Relaxed structures: TiZrC2

Films of TiZrC2 with (110) faces were cut to different thicknesses. Each has the bulk's composition, and bare surfaces. Indices refer to the conventional cell of the ordered crystal (P4/mmm). On the cubic axes of the simpler crystal in which Ti and Zr aren't told apart, (110) is of the type {100}. The in-plane lattice was held at the bulk's, and all atoms relaxed.

The (110) surface of TiZrC2 (P4/mmm), 11.4 Å film, relaxed in PBE:
20
Lattice="4.5296 0 0 0 4.5506 0 0 0 22.1047" pbc="T T F"
C 0 0 6.463
Zr 0 2.275 6.506
C 2.265 2.275 6.596
Ti 2.265 0 6.703
C 0 2.275 8.747
Zr 0 0 8.793
C 2.265 0 8.787
Ti 2.265 2.275 8.8
C 0 0 11.052
Ti 2.265 0 11.052
Zr 0 2.275 11.052
C 2.265 2.275 11.052
Zr 0 0 13.311
C 2.265 0 13.317
Ti 2.265 2.275 13.304
C 0 2.275 13.358
Ti 2.265 0 15.401
C 2.265 2.275 15.509
C 0 0 15.642
Zr 0 2.275 15.598

The (110) surface of TiZrC2 (P4/mmm), 15.9 Å film, relaxed in PBE:
28
Lattice="4.5296 0 0 0 4.5506 0 0 0 26.657" pbc="T T F"
C 0 0 6.464
Zr 0 2.275 6.506
C 2.265 2.275 6.601
Ti 2.265 0 6.706
C 0 2.275 8.747
Zr 0 0 8.796
C 2.265 0 8.783
Ti 2.265 2.275 8.8
C 0 0 11.044
Zr 0 2.275 11.049
Ti 2.265 0 11.077
C 2.265 2.275 11.054
Zr 0 0 13.329
C 2.265 0 13.329
C 0 2.275 13.329
Ti 2.265 2.275 13.329
C 0 0 15.613
Ti 2.265 0 15.58
Zr 0 2.275 15.608
C 2.265 2.275 15.603
Zr 0 0 17.861
C 2.265 0 17.874
C 0 2.275 17.91
Ti 2.265 2.275 17.857
Ti 2.265 0 19.951
C 2.265 2.275 20.056
C 0 0 20.193
Zr 0 2.275 20.151

The (110) surface of TiZrC2 (P4/mmm), 20.5 Å film, relaxed in PBE:
36
Lattice="4.5296 0 0 0 4.5506 0 0 0 31.2094" pbc="T T F"
C 0 0 6.469
Zr 0 2.275 6.508
C 2.265 2.275 6.606
Ti 2.265 0 6.708
C 0 2.275 8.75
Zr 0 0 8.798
C 2.265 0 8.782
Ti 2.265 2.275 8.8
C 0 0 11.044
Zr 0 2.275 11.049
Ti 2.265 0 11.082
C 2.265 2.275 11.055
Zr 0 0 13.333
C 2.265 0 13.324
C 0 2.275 13.329
Ti 2.265 2.275 13.332
C 0 0 15.605
Ti 2.265 0 15.605
Zr 0 2.275 15.605
C 2.265 2.275 15.605
Zr 0 0 17.876
C 2.265 0 17.886
C 0 2.275 17.881
Ti 2.265 2.275 17.878
Ti 2.265 0 20.127
C 0 0 20.165
Zr 0 2.275 20.161
C 2.265 2.275 20.154
Zr 0 0 22.412
C 2.265 0 22.427
Ti 2.265 2.275 22.409
C 0 2.275 22.459
Ti 2.265 0 24.501
C 2.265 2.275 24.604
C 0 0 24.74
Zr 0 2.275 24.701
